Relaxed structures: ZrTi3Si2Ge2

Hydrostatic pressure was applied to ZrTi3Si2Ge2. The atoms and the lattice relaxed at each pressure.

ZrTi3Si2Ge2 (Pm), at 4 GPa, relaxed in r2SCAN (VASP):
{"group": "Pm", "cell": {"a": 5.101, "b": 3.651, "c": 7.196, "beta": 110.44}, "sites": [["Ge", "1a", 0.3894, 0, 0.2982], ["Ge", "1b", 0.0192, 0.5, 0.2179], ["Si", "1a", 0.3559, 0, 0.7847], ["Si", "1b", 0.0356, 0.5, 0.6999], ["Ti", "1a", 0.9208, 0, 0.4376], ["Ti", "1b", 0.4765, 0.5, 0.0612], ["Ti", "1b", 0.4911, 0.5, 0.5778], ["Zr", "1a", 0.9055, 0, 0.9228]]}

ZrTi3Si2Ge2 (Pm), at 4 GPa, relaxed in PBE (VASP):
{"group": "Pm", "cell": {"a": 5.119, "b": 3.666, "c": 7.213, "beta": 110.39}, "sites": [["Ge", "1a", 0.3903, 0, 0.2981], ["Ge", "1b", 0.0179, 0.5, 0.2177], ["Si", "1a", 0.3567, 0, 0.7848], ["Si", "1b", 0.0346, 0.5, 0.6998], ["Ti", "1a", 0.9213, 0, 0.4382], ["Ti", "1b", 0.4762, 0.5, 0.0605], ["Ti", "1b", 0.4916, 0.5, 0.5782], ["Zr", "1a", 0.9056, 0, 0.9227]]}

ZrTi3Si2Ge2 (Pm), at 8 GPa, relaxed in r2SCAN (VASP):
{"group": "Pm", "cell": {"a": 5.063, "b": 3.626, "c": 7.123, "beta": 110.37}, "sites": [["Ge", "1a", 0.3886, 0, 0.298], ["Ge", "1b", 0.02, 0.5, 0.2183], ["Si", "1a", 0.3557, 0, 0.7845], ["Si", "1b", 0.0359, 0.5, 0.6997], ["Ti", "1a", 0.9196, 0, 0.4372], ["Ti", "1b", 0.4774, 0.5, 0.0617], ["Ti", "1b", 0.4919, 0.5, 0.5777], ["Zr", "1a", 0.9049, 0, 0.9228]]}

ZrTi3Si2Ge2 (Pm), at 8 GPa, relaxed in PBE (VASP):
{"group": "Pm", "cell": {"a": 5.079, "b": 3.64, "c": 7.135, "beta": 110.33}, "sites": [["Ge", "1a", 0.3897, 0, 0.298], ["Ge", "1b", 0.0187, 0.5, 0.2181], ["Si", "1a", 0.3564, 0, 0.7847], ["Si", "1b", 0.0349, 0.5, 0.6996], ["Ti", "1a", 0.92, 0, 0.4377], ["Ti", "1b", 0.4771, 0.5, 0.0611], ["Ti", "1b", 0.4924, 0.5, 0.5781], ["Zr", "1a", 0.9049, 0, 0.9227]]}

ZrTi3Si2Ge2 (Pm), at 12 GPa, relaxed in r2SCAN (VASP):
{"group": "Pm", "cell": {"a": 5.029, "b": 3.604, "c": 7.056, "beta": 110.31}, "sites": [["Ge", "1a", 0.3881, 0, 0.2978], ["Ge", "1b", 0.0207, 0.5, 0.2187], ["Si", "1a", 0.3554, 0, 0.7844], ["Si", "1b", 0.0362, 0.5, 0.6996], ["Ti", "1a", 0.9185, 0, 0.4368], ["Ti", "1b", 0.4782, 0.5, 0.0621], ["Ti", "1b", 0.4926, 0.5, 0.5777], ["Zr", "1a", 0.9044, 0, 0.9229]]}

ZrTi3Si2Ge2 (Pm), at 12 GPa, relaxed in PBE (VASP):
{"group": "Pm", "cell": {"a": 5.042, "b": 3.617, "c": 7.064, "beta": 110.26}, "sites": [["Ge", "1a", 0.389, 0, 0.2978], ["Ge", "1b", 0.0195, 0.5, 0.2186], ["Si", "1a", 0.3561, 0, 0.7845], ["Si", "1b", 0.0353, 0.5, 0.6995], ["Ti", "1a", 0.9188, 0, 0.4372], ["Ti", "1b", 0.478, 0.5, 0.0616], ["Ti", "1b", 0.4931, 0.5, 0.578], ["Zr", "1a", 0.9043, 0, 0.9227]]}

ZrTi3Si2Ge2 (Pm), at 16 GPa, relaxed in r2SCAN (VASP):
{"group": "Pm", "cell": {"a": 4.997, "b": 3.583, "c": 6.995, "beta": 110.26}, "sites": [["Ge", "1a", 0.3876, 0, 0.2978], ["Ge", "1b", 0.0214, 0.5, 0.219], ["Si", "1a", 0.3552, 0, 0.7843], ["Si", "1b", 0.0364, 0.5, 0.6995], ["Ti", "1a", 0.9175, 0, 0.4365], ["Ti", "1b", 0.4789, 0.5, 0.0624], ["Ti", "1b", 0.4932, 0.5, 0.5777], ["Zr", "1a", 0.9038, 0, 0.9228]]}

ZrTi3Si2Ge2 (Pm), at 16 GPa, relaxed in PBE (VASP):
{"group": "Pm", "cell": {"a": 5.009, "b": 3.596, "c": 6.999, "beta": 110.2}, "sites": [["Ge", "1a", 0.3885, 0, 0.2977], ["Ge", "1b", 0.0201, 0.5, 0.2189], ["Si", "1a", 0.3559, 0, 0.7844], ["Si", "1b", 0.0356, 0.5, 0.6994], ["Ti", "1a", 0.9178, 0, 0.4369], ["Ti", "1b", 0.4787, 0.5, 0.0619], ["Ti", "1b", 0.4938, 0.5, 0.578], ["Zr", "1a", 0.9037, 0, 0.9227]]}
